Crystal record: Cr3Fe3In2 (P-6m2)

This crystal was modelled from Cr3Fe3Sn2 (P-6m2; itself made from Mn3Sn by substitution) by replacing Sn by In.

Structure relaxed by PBE in the program VASP. Relaxed separately: the machine-learned potential PET-OMat-S.

Computing times, on virtual CPUs of a shared server
Method | k-points | One run
PBE (VASP) | 7×7×8 | 2.8 min on 4 CPUs
TPSS (VASP) | 7×7×8 | 13 min on 4 CPUs
PET-OMat-S | n/a | under 1 s on 1 CPU
One run is the wall time to compute the 8-atom cell from scratch, at fixed geometry with those k-points, plus any analysis of its bands, orbitals and charges, which differs between methods.

The density of states is a broadened average over interpolated bands, and can be 20% or more from the value at the Fermi level itself. The spins were started parallel, and another order may lie lower.

Property | Method and value
Formation energy (eV/atom) | PBE gives 0.277, PET-OMat-S gives 0.298
Spin moment per atom (μB) | PBE gives 0.76
Volume per atom (Å³) | PBE gives 14.24, PET-OMat-S gives 14.00
Bulk modulus (GPa) | PET-OMat-S gives 102
Density of states at E_F (states/eV per atom) | PBE gives 0.73

It has no band gap in PBE, and the states at the Fermi level are mainly Cr d and Fe d.

At 0 K, PET-OMat-S finds no imaginary vibration in a supercell of 64 atoms. In PBE it is unstable against its elements.

{"space_group": "P-6m2 (No. 187)", "abc_angstrom": [5.512, 5.512, 4.331], "angles": [90, 90, 120], "sites": [["Cr", "3k", 0.2731, 0.1365, 0.5], ["Fe", "3j", 0.1471, 0.2943, 0], ["In", "1e", 0.6667, 0.3333, 0], ["In", "1d", 0.3333, 0.6667, 0.5]]}